Crystal record: Hf2Ti2TaN5 (Imm2)

This crystal was modelled from Zr2Ti2VN5 (Imm2; itself made from TiN by substitution) by replacing Zr by Hf, then replacing V by Ta.

We optimised the atoms and lattice with plane-wave PBEsol in our DFT code, keeping the symmetry. For comparison we relaxed it with the machine-learned potential MACE-MPA-0.

Computing times, on virtual CPUs of a shared Intel Xeon (Granite Rapids) server
Method | k-points | One run
PBEsol (our DFT code) | 11×11×11 | 1.7 min on 6 CPUs
revTPSS (VASP) | 11×11×11 | not given
HSE06 (our DFT code) | 6×6×6 | 1.8 min on 12 CPUs
MACE-MPA-0 | n/a | under 1 s on 1 CPU
One run is the wall time to compute the 10-atom cell from scratch, at fixed geometry with those k-points, plus any analysis of its bands, orbitals and charges, which differs between methods.

The density of states is a broadened average over interpolated bands, and can be 20% or more from the value at the Fermi level itself.

{"space_group": "Imm2 (No. 44)", "abc_angstrom": [3.092, 4.37, 15.455], "angles": [90, 90, 90], "sites": [["N", "2b", 0, 0.5, 0.0016], ["N", "2b", 0.5, 0, 0.096], ["N", "2b", 0, 0.5, 0.2019], ["N", "2b", 0.5, 0, 0.3001], ["N", "2b", 0, 0.5, 0.4001], ["Ti", "2a", 0, 0, 0.9996], ["Ti", "2a", 0, 0, 0.8015], ["Ta", "2a", 0, 0, 0.5989], ["Hf", "2a", 0, 0, 0.1993], ["Hf", "2a", 0, 0, 0.401]]}

Property | Method and value
Formation energy (eV/atom) | PBEsol gives −1.723, MACE-MPA-0 gives −1.623
Volume per atom (Å³) | PBEsol gives 10.44, MACE-MPA-0 gives 10.75
Bulk modulus (GPa) | MACE-MPA-0 gives 267
Density of states at E_F (states/eV per atom) | PBEsol gives 0.41

It has no band gap in PBEsol.

At 0 K, MACE-MPA-0 finds no imaginary vibration in a supercell of 80 atoms.